Sc4In2Al3GaN10 (Cm)

Sc4In2Al3GaN10 was modelled from Sc2InAl2N5 (R-3m; itself made from ScN by substitution) by replacing 25% of the Al by Ga in an ordered pattern.

Structure relaxed by PBEsol in the program VASP. Relaxed separately: the machine-learned potential SevenNet-l3i5.

Computing times, on virtual CPUs of a shared server
Method | k-points | One run
PBEsol (VASP) | 6×4×6 | 2.9 min on 6 CPUs
SevenNet-l3i5 | n/a | 1.6 s on 1 CPU
One run is the wall time to compute the 20-atom cell from scratch, at fixed geometry with those k-points, plus any analysis of its bands, orbitals and charges, which differs between methods.

In PBEsol, the valence edge lies off the points of symmetry and was only roughly located, which at times puts the hole mass 10% or more off.

The crystal is monoclinic (Cm). Its primitive cell in extended XYZ format, in Å:
20
Lattice="3.0914 0 0 0 5.3524 -0.0004 -1.5457 -0.8929 12.6016" pbc="T T T"
N 0 5.348 0.013
N 1.546 2.68 0
N 0 3.6 10
N 1.546 0.857 10.013
N 0 -0.029 7.726
N 1.546 2.708 7.712
N 0 1.778 4.848
N 1.546 4.462 4.838
N 0 3.565 2.62
N 1.546 0.895 2.618
Ga 0 1.785 8.87
Al 1.546 4.461 8.851
Al 0 0.001 3.746
Al 1.546 2.674 3.742
Sc 0 1.784 1.317
Sc 1.546 4.459 1.316
Sc 0 -0.002 11.309
Sc 1.546 2.676 11.295
In 0 3.568 6.274
In 1.546 0.892 6.302

Sc has 6 N at 2.19 to 2.23 Å; Al has 6 N at 2.09 to 2.11 Å; In has 6 N at 2.28 to 2.31 Å.

At 0 K, SevenNet-l3i5 finds no imaginary vibration in a supercell of 80 atoms.

Property | PBEsol | SevenNet-l3i5
Band gap (eV) | 0.86 | n/a
Formation energy (eV/atom) | −1.170 | −1.017
Volume per atom (Å³) | 10.43 | 10.76
Bulk modulus (GPa) | n/a | 203
Harmonic-mean hole mass (m_e) | 0.63 | n/a

In PBEsol the gap is indirect; the valence edge is mainly N p; the conduction edge is mainly Sc d.